Relaxed structures: TiCu

In TiCu, every Cu atom was replaced by Co, Ni or Ag. Each began in the structure of TiCu, and the atoms and the lattice relaxed within its symmetry.

TiNi (P-6m2), unstable to distortion according to a learned potential, relaxed in PBE (Quantum ESPRESSO):
{"group": "P-6m2", "cell": {"a": 2.799, "c": 4.065}, "sites": [["Ni", "1d", "1/3", "2/3", 0.5], ["Ti", "1a", 0, 0, 0]]}

TiAg (P-6m2), relaxed in PBE (Quantum ESPRESSO):
{"group": "P-6m2", "cell": {"a": 2.856, "c": 4.899}, "sites": [["Ag", "1d", "1/3", "2/3", 0.5], ["Ti", "1a", 0, 0, 0]]}

TiNi (P-6m2), held on the lattice of TiCu, spin-polarized, relaxed in PBE (Quantum ESPRESSO):
{"group": "P-6m2", "cell": {"a": 2.706, "c": 4.557}, "sites": [["Ni", "1d", "1/3", "2/3", 0.5], ["Ti", "1a", 0, 0, 0]]}
